Computed properties of IrAu3 (I4/mmm)

IrAu3 was built from IrPt3 (I4/mmm) by replacing Pt by Au.

Structure relaxed by r2SCAN in our DFT code. Relaxed separately: PBEsol (our DFT code).

Computing times, on virtual CPUs of a shared AMD EPYC server
Method | k-points | One run
r2SCAN (our DFT code) | 12×12×12 | 48 s on 1 CPU
PBEsol (our DFT code) | 12×12×12 | 32 s on 1 CPU
r2SCAN+rVV10 (our DFT code) | 12×12×12 | 29 s on 1 CPU
HSE06 (our DFT code) | 10×10×10 | 30 s on 8 CPUs
HSE03 (our DFT code) | 10×10×10 | 37 s on 8 CPUs
RPA@r2SCAN (VASP) | n/a | not given
One run is the wall time to compute the 4-atom cell from scratch, at fixed geometry with those k-points, plus any analysis of its bands, orbitals and charges, which differs between methods. The RPA's time for a cell covers about twenty starts of its program, on the primitive cell and several k-meshes, which count as one run.

The plasma energy is the unscreened one, from the bands' slopes on the Fermi surface, which was sampled on a fine grid of its own, and not on the k-mesh. It is not the plasmon's energy, which is shifted by transitions between bands. Among metals that have been measured, Drude fits to optical data mostly come within 10% of such values for simple and noble metals. They are up to about 40% lower for transition metals and their compounds, and lower still for strongly correlated ones. The mean over directions is a root mean square. Spin-orbit coupling can matter with Au and Ir: in tests on metals with 5d elements, it lowered the plasma energy by 5% typically and 17% at most. The resistivity is only the part that phonons cause in a perfect, ordered crystal, by the Boltzmann equation with harmonic phonons and no thermal expansion. In tests, half of 74 compounds measured 1.1 to 2 times r2SCAN's value, or 1.2 to 2.1 times PBEsol's, in part from their defects. A quarter measured more, carbides often several times as much, and a few about a third less than was computed. Spin-orbit coupling is left out, and can matter with Au or Ir: in tests with Ta, W, Re, Ir and Pt, leaving it out put the resistivity 4 to 36% low. The mean over directions is the inverse of the mean conductivity, and is near a polycrystal's value.

Property | r2SCAN | PBEsol
Formation energy (eV/atom) | 0.385 | 0.365
Volume per atom (Å³) | 16.62 | 16.23
Resistivity from phonons at 300 K (mean over directions), in μΩ cm | 18.7 | 15.4
Drude plasma energy (mean over directions), in eV | 4.21 | 4.50

It has no band gap in r2SCAN, and the states at the Fermi level are mainly Ir d and Au d. It has none in HSE06 or HSE03 either.

At 0 K, r2SCAN finds no imaginary vibration in a supercell of 500 atoms. In r2SCAN it is unstable against its elements. The RPA's numerical error is about 5 meV per atom in a crystal with a clear gap and 15 in one without, or at times three times that, so it doesn't resolve smaller differences. In RPA@r2SCAN (VASP), at the r2SCAN geometry, this crystal's formation energy from the elements is 0.369 eV/atom.

The crystal is tetragonal (I4/mmm). Its primitive cell in extended XYZ format, in Å:
4
Lattice="-2.0668 2.0668 3.8901 2.0668 -2.0668 3.8901 2.0668 2.0668 -3.8901" pbc="T T T"
Ir 0 0 0
Au 0 0 3.89
Au 0 2.067 1.945
Au 2.067 0 1.945